Computed properties of In4Al2P3As3 (P3m1)

The starting structure is that of InP (P6_3mc), with 1/2 of the P replaced by As and 1/3 of the In replaced by Al in one ordered arrangement.

VASP relaxed the cell in PBE, with PBE PAW potentials (Al, P, As, In_d), a 450 eV cutoff, Gaussian smearing of 0.02 eV. That geometry also served for the hybrid PBEsol0 (VASP). A copy was also relaxed with the machine-learned potential SevenNet-l3i5.

Computing times, on virtual CPUs of a shared server
Method | k-points | One run
PBE (VASP) | 7×7×1 | not given
r2SCAN+D3(BJ) (GPAW) | 7×7×1 | 2.9 min on 8 CPUs
PBEsol0 (VASP) | 4×4×1 | not given
SevenNet-l3i5 | n/a | under 1 s on 1 CPU
One run is the wall time to compute the 12-atom cell from scratch, at fixed geometry with those k-points, plus any analysis of its bands, orbitals and charges, which differs between methods.

The formation energy's elemental references include orthorhombic P.

data_In4Al2P3As3
_symmetry_space_group_name_H-M 'P3m1'
_symmetry_Int_Tables_number 156
_cell_length_a 4.172
_cell_length_b 4.172
_cell_length_c 20.635
_cell_angle_alpha 90
_cell_angle_beta 90
_cell_angle_gamma 120
loop_
_atom_site_label
_atom_site_fract_x
_atom_site_fract_y
_atom_site_fract_z
Al1 0.3333 0.6667 0.998
Al2 0.6667 0.3333 0.5019
P1 0.3333 0.6667 0.1137
P2 0.6667 0.3333 0.965
P3 0.3333 0.6667 0.7961
As1 0.6667 0.3333 0.2859
As2 0.6667 0.3333 0.6222
As3 0.3333 0.6667 0.4648
In1 0.6667 0.3333 0.1568
In2 0.3333 0.6667 0.3349
In3 0.6667 0.3333 0.8392
In4 0.3333 0.6667 0.6714

Property | PBE | PBEsol0 | SevenNet-l3i5
Band gap (eV) | 0.41 | 1.76 | n/a
Formation energy (eV/atom) | −0.301 | n/a | −0.314
Volume per atom (Å³) | 25.92 | n/a | 26.04
Bulk modulus (GPa) | 60 | n/a | 59

In PBE the gap is direct; the valence edge is mainly As p; the conduction edge is mainly In s and P s. The tight-binding model GFN1-xTB has no result, as it failed a test of convergence.

At 0 K, PBE finds no imaginary vibration at the zone centre.